Relaxed structures: Pd7InSb2As2

One point defect at a time was put into Pd7InSb2As2: As-on-Pd antisite (12-fold site); Pd vacancy (6-fold site); Sb interstitial. The perfect cell has 48 atoms. Its lattice was held, and the atoms relaxed.

A neutral As-on-Pd antisite (12-fold site) in Pd7InSb2As2 (C2/m), 48-atom cell, relaxed in r2SCAN:
{"group": "C2/m", "cell": {"a": 11.058, "b": 11.058, "c": 15.451, "beta": 100.31}, "sites": [["As", "2a", 0, 0, 0], ["As", "4i", 0.0589, 0.5, 0.2364], ["As", "4i", 0.0596, 0, 0.2375], ["As", "8j", 0.1917, 0.2503, 0.7653], ["In", "4g", 0, 0.2582, 0], ["In", "4i", 0.2418, 0.5, 0.0002], ["Pd", "2b", 0, 0.5, 0], ["Pd", "4e", 0.25, 0.25, 0], ["Pd", "4i", 0.0993, 0.5, 0.3979], ["Pd", "4i", 0.0995, 0, 0.398], ["Pd", "8j", 0.0904, 0.1248, 0.8612], ["Pd", "8j", 0.0906, 0.3748, 0.8604], ["Pd", "8j", 0.1509, 0.2501, 0.6038], ["Pd", "8j", 0.1591, 0.1247, 0.1384], ["Pd", "8j", 0.1599, 0.3747, 0.1397], ["Sb", "4i", 0.1436, 0.5, 0.5735], ["Sb", "4i", 0.1437, 0, 0.5734], ["Sb", "8j", 0.107, 0.25, 0.4278]]}

A neutral As-on-Pd antisite (12-fold site) in Pd7InSb2As2 (C2/m), 48-atom cell, relaxed in PBEsol:
{"group": "C2/m", "cell": {"a": 10.964, "b": 10.964, "c": 15.371, "beta": 100.27}, "sites": [["As", "2a", 0, 0, 0], ["As", "4i", 0.0592, 0.5, 0.2372], ["As", "4i", 0.0594, 0, 0.2371], ["As", "8j", 0.1915, 0.2502, 0.7647], ["In", "4g", 0, 0.2581, 0], ["In", "4i", 0.2419, 0.5, 0.0001], ["Pd", "2b", 0, 0.5, 0], ["Pd", "4e", 0.25, 0.25, 0], ["Pd", "4i", 0.0993, 0, 0.3972], ["Pd", "4i", 0.0993, 0.5, 0.3978], ["Pd", "8j", 0.0905, 0.3749, 0.8604], ["Pd", "8j", 0.0907, 0.1248, 0.8622], ["Pd", "8j", 0.151, 0.2501, 0.6041], ["Pd", "8j", 0.159, 0.1248, 0.1375], ["Pd", "8j", 0.1598, 0.3748, 0.1397], ["Sb", "4i", 0.1436, 0, 0.5733], ["Sb", "4i", 0.1437, 0.5, 0.5739], ["Sb", "8j", 0.1069, 0.2499, 0.4275]]}

A neutral Pd vacancy (6-fold site) in Pd7InSb2As2 (C2/m), 48-atom cell, relaxed in r2SCAN:
47
Lattice="0 7.8192 0 -7.8192 0 0 1.9548 -1.9548 15.2017" pbc="T T T"
In -5.866 1.954 0.011
In -1.954 1.954 0.017
Pd -7.816 3.914 0.006
Pd -3.913 3.913 0.006
In -5.866 5.866 0.004
In -1.954 5.866 0.011
Pd -7.816 7.816 0.012
Pd -3.914 7.816 0.006
Pd -5.874 0 2.122
Pd -1.948 0 2.118
Pd 0 1.948 2.118
Pd -3.911 1.955 2.116
Pd -5.864 3.912 2.118
Pd -1.955 3.911 2.116
Pd -3.912 5.864 2.118
Pd 0 5.874 2.122
As -3.909 -0.001 3.568
As -0.003 0.003 3.605
As -3.909 3.909 3.588
As 0.001 3.909 3.568
Pd -3.905 -0.002 6.044
Pd 0.002 3.905 6.044
Pd -3.912 3.912 6.077
Sb -5.826 1.986 6.481
Sb -1.992 1.992 6.48
Sb -5.831 5.831 6.478
Sb -1.986 5.826 6.481
Sb 0 0 8.417
Sb -3.908 -0.001 8.728
Sb -3.912 3.912 8.713
Sb 0.001 3.908 8.728
Pd -5.878 1.936 9.162
Pd -1.939 1.939 9.161
Pd -5.881 5.881 9.161
Pd -1.936 5.878 9.162
As -5.877 1.943 11.636
As -1.942 1.942 11.637
As -5.878 5.878 11.637
As -1.943 5.877 11.636
Pd -5.864 0 13.112
Pd -1.955 0.001 13.112
Pd -3.909 1.955 13.088
Pd -0.001 1.955 13.112
Pd -5.864 3.91 13.087
Pd -1.955 3.909 13.088
Pd -3.91 5.864 13.087
Pd 0 5.864 13.112

A neutral Pd vacancy (6-fold site) in Pd7InSb2As2 (C2/m), 48-atom cell, relaxed in PBEsol:
47
Lattice="0 7.7528 0 -7.7528 0 0 1.9382 -1.9382 15.1247" pbc="T T T"
In -5.817 1.937 0.013
In -1.937 1.937 0.019
Pd -7.75 3.881 0.008
Pd -3.88 3.88 0.005
In -5.817 5.817 0.006
In -1.937 5.817 0.013
Pd -7.75 7.75 0.014
Pd -3.881 7.75 0.008
Pd -5.827 0 2.114
Pd -1.928 0 2.11
Pd -3.878 1.939 2.101
Pd 0 1.928 2.11
Pd -5.815 3.879 2.103
Pd -1.939 3.878 2.101
Pd -3.879 5.815 2.103
Pd 0 5.827 2.114
As -3.877 0 3.558
As -0.003 0.003 3.618
As -3.876 3.876 3.577
As 0 3.877 3.558
Pd -3.873 -0.001 6
Pd -3.877 3.877 6.037
Pd 0.001 3.873 6
Sb -5.786 1.962 6.439
Sb -1.965 1.965 6.438
Sb -5.787 5.787 6.436
Sb -1.962 5.786 6.439
Sb 0.001 -0.001 8.368
Sb -3.876 0 8.679
Sb -3.877 3.877 8.672
Sb 0 3.876 8.679
Pd -5.833 1.918 9.122
Pd -1.918 1.918 9.12
Pd -5.834 5.834 9.12
Pd -1.918 5.833 9.122
As -5.827 1.927 11.569
As -1.926 1.926 11.569
As -5.827 5.827 11.569
As -1.927 5.827 11.569
Pd -5.814 0 13.05
Pd -1.938 0 13.05
Pd -3.876 1.939 13.026
Pd 0 1.938 13.05
Pd -5.814 3.877 13.026
Pd -1.939 3.876 13.026
Pd -3.877 5.814 13.026
Pd 0 5.814 13.05

A neutral Sb interstitial in Pd7InSb2As2 (C2/m), 48-atom cell, relaxed in r2SCAN:
49
Lattice="0 7.8192 0 -7.8192 0 0 1.9548 -1.9548 15.2017" pbc="T T T"
Pd -5.93 0.053 1.912
Pd -3.946 2.038 1.912
Pd -0.034 2.015 1.963
Pd -5.907 3.961 1.963
Pd -1.968 0.088 2.088
Pd -1.984 3.931 2.143
Pd -3.98 5.895 2.088
Pd -0.005 5.91 2.143
As 0.091 0.179 3.552
As -4.072 3.835 3.552
As 0.095 3.832 3.561
As -1.997 5.924 3.633
Sb -4.098 0.206 3.685
Pd -0.023 0.072 6.034
Pd -3.965 3.95 6.034
Pd -0.005 3.932 6.036
Pd -3.938 0.046 6.244
Sb -5.897 2.005 6.546
Sb -1.981 2.018 6.501
Sb -5.91 5.908 6.501
Sb -1.965 5.891 6.478
Sb -0.026 0.059 8.706
Sb -3.951 3.953 8.706
Sb -0.028 3.955 8.709
Sb -3.948 0.055 8.87
Pd -5.904 2.012 9.192
Pd -1.985 2.01 9.16
Pd -5.902 5.912 9.16
Pd -1.98 5.907 9.181
As -5.899 2.007 11.618
As -1.997 2.006 11.603
As -5.898 5.924 11.603
As -2.002 5.929 11.608
Pd -0.041 2.018 13.048
Pd -5.911 3.968 13.048
Pd -1.989 3.968 13.039
Pd -0.041 5.916 13.039
Pd -5.904 0.055 13.058
Pd -1.995 0.058 13.057
Pd -3.947 2.012 13.058
Pd -3.95 5.922 13.057
Pd 1.884 -1.925 15.14
In -3.954 0.061 15.086
In -0.034 0.06 15.101
Pd -1.967 2.042 15.14
In -3.952 3.961 15.101
In -0.039 3.966 15.134
Pd -1.969 -1.924 15.151
Pd 1.888 2.039 15.16

A neutral Sb interstitial in Pd7InSb2As2 (C2/m), 48-atom cell, relaxed in PBEsol:
49
Lattice="0 7.7528 0 -7.7528 0 0 1.9382 -1.9382 15.1247" pbc="T T T"
Pd -5.879 0.055 1.904
Pd -3.914 2.02 1.904
Pd -0.036 1.998 1.951
Pd -5.858 3.93 1.951
Pd -1.958 0.087 2.078
Pd -1.97 3.9 2.119
Pd -3.946 5.851 2.078
Pd -0.007 5.863 2.119
As 0.089 0.179 3.543
As -4.038 3.804 3.543
As 0.092 3.801 3.55
As -1.975 5.869 3.636
Sb -4.071 0.212 3.688
Pd -0.026 0.067 5.991
Pd -3.927 3.919 5.991
Pd -0.004 3.898 5.994
Pd -3.894 0.035 6.221
Sb -5.843 1.984 6.498
Sb -1.964 2.001 6.461
Sb -1.943 5.836 6.464
Sb -5.861 5.857 6.461
Sb -0.025 0.055 8.661
Sb -3.915 3.918 8.661
Sb -0.025 3.919 8.664
Sb -3.911 0.052 8.84
Pd -5.853 1.994 9.141
Pd -1.964 1.993 9.115
Pd -5.852 5.858 9.115
Pd -1.961 5.854 9.143
As -5.852 1.992 11.545
As -1.979 1.991 11.532
As -5.85 5.873 11.532
As -1.984 5.877 11.543
Pd -5.855 0.056 12.989
Pd -1.979 0.059 12.991
Pd -3.915 1.996 12.989
Pd -0.041 2.003 12.984
Pd -5.862 3.935 12.984
Pd -1.972 3.934 12.979
Pd -3.918 5.872 12.991
Pd -0.04 5.866 12.979
In -3.921 0.062 15.007
In -0.035 0.06 15.023
In -3.919 3.929 15.023
Pd -1.955 -1.905 15.075
Pd 1.87 -1.906 15.066
Pd -1.954 2.024 15.066
Pd 1.873 2.02 15.082
In -0.04 3.933 15.067
